Relaxed structures: Ti2Si3C3Sn2

In Ti2Si3C3Sn2, every Ti atom was replaced by Zr, Nb or Pb. Each began in the structure of Ti2Si3C3Sn2, and the atoms and the lattice relaxed within its symmetry.

Zr2Si3C3Sn2 (R3m), held on the lattice of Ti2Si3C3Sn2, relaxed in LDA:
{"group": "R3m", "cell": {"a": 3.129, "c": 52.863}, "sites": [["C", "3a", 0, 0, 0.3839], ["C", "3a", 0, 0, 0.6148], ["C", "3a", 0, 0, 0.9929], ["Si", "3a", 0, 0, 0.062], ["Si", "3a", 0, 0, 0.5803], ["Si", "3a", 0, 0, 0.9591], ["Sn", "3a", 0, 0, 0.3438], ["Sn", "3a", 0, 0, 0.8241], ["Zr", "3a", 0, 0, 0.1126], ["Zr", "3a", 0, 0, 0.8764]]}
